Relaxed structures: ScAlN2

In ScAlN2, every Sc atom was replaced by Y or In. Each began in the structure of ScAlN2, and the atoms and the lattice relaxed within its symmetry.

ScAlN2 (P3m1), relaxed in optB88-vdW (SIESTA):
{"group": "P3m1", "cell": {"a": 3.327, "c": 10.517}, "sites": [["Al", "1a", 0, 0, 0.0097], ["Al", "1b", "1/3", "2/3", 0.24], ["N", "1a", 0, 0, 0.1923], ["N", "1a", 0, 0, 0.6874], ["N", "1b", "1/3", "2/3", 0.4212], ["N", "1b", "1/3", "2/3", 0.9596], ["Sc", "1a", 0, 0, 0.4848], ["Sc", "1b", "1/3", "2/3", 0.755]]}

YAlN2 (P3m1), relaxed in PBE (VASP):
{"group": "P3m1", "cell": {"a": 3.468, "c": 11.029}, "sites": [["Al", "1a", 0, 0, 0.0223], ["Al", "1b", "1/3", "2/3", 0.2322], ["N", "1a", 0, 0, 0.1928], ["N", "1a", 0, 0, 0.685], ["N", "1b", "1/3", "2/3", 0.4023], ["N", "1b", "1/3", "2/3", 0.977], ["Y", "1a", 0, 0, 0.4745], ["Y", "1b", "1/3", "2/3", 0.7639]]}

YAlN2 (P3m1), relaxed in optB88-vdW (SIESTA):
{"group": "P3m1", "cell": {"a": 3.473, "c": 11.08}, "sites": [["Al", "1a", 0, 0, 0.0213], ["Al", "1b", "1/3", "2/3", 0.233], ["N", "1a", 0, 0, 0.1925], ["N", "1a", 0, 0, 0.6848], ["N", "1b", "1/3", "2/3", 0.4034], ["N", "1b", "1/3", "2/3", 0.9754], ["Y", "1a", 0, 0, 0.4759], ["Y", "1b", "1/3", "2/3", 0.7637]]}

InAlN2 (P3m1), relaxed in optB88-vdW (SIESTA):
{"group": "P3m1", "cell": {"a": 3.361, "c": 11.031}, "sites": [["Al", "1a", 0, 0, 0.0147], ["Al", "1b", "1/3", "2/3", 0.2371], ["In", "1a", 0, 0, 0.4868], ["In", "1b", "1/3", "2/3", 0.7641], ["N", "1a", 0, 0, 0.1874], ["N", "1a", 0, 0, 0.6849], ["N", "1b", "1/3", "2/3", 0.4086], ["N", "1b", "1/3", "2/3", 0.9664]]}

InAlN2 (P3m1), held on the lattice of ScAlN2, relaxed in PBE (VASP):
{"group": "P3m1", "cell": {"a": 3.322, "c": 10.517}, "sites": [["Al", "1a", 0, 0, 0.0134], ["Al", "1b", "1/3", "2/3", 0.2345], ["In", "1a", 0, 0, 0.4849], ["In", "1b", "1/3", "2/3", 0.7628], ["N", "1a", 0, 0, 0.1894], ["N", "1a", 0, 0, 0.6866], ["N", "1b", "1/3", "2/3", 0.4101], ["N", "1b", "1/3", "2/3", 0.9683]]}

InAlN2 (P3m1), held on the lattice of ScAlN2, relaxed in optB88-vdW (SIESTA):
{"group": "P3m1", "cell": {"a": 3.327, "c": 10.518}, "sites": [["Al", "1a", 0, 0, 0.0129], ["Al", "1b", "1/3", "2/3", 0.2339], ["In", "1a", 0, 0, 0.4849], ["In", "1b", "1/3", "2/3", 0.7633], ["N", "1a", 0, 0, 0.1893], ["N", "1a", 0, 0, 0.6869], ["N", "1b", "1/3", "2/3", 0.4098], ["N", "1b", "1/3", "2/3", 0.9691]]}
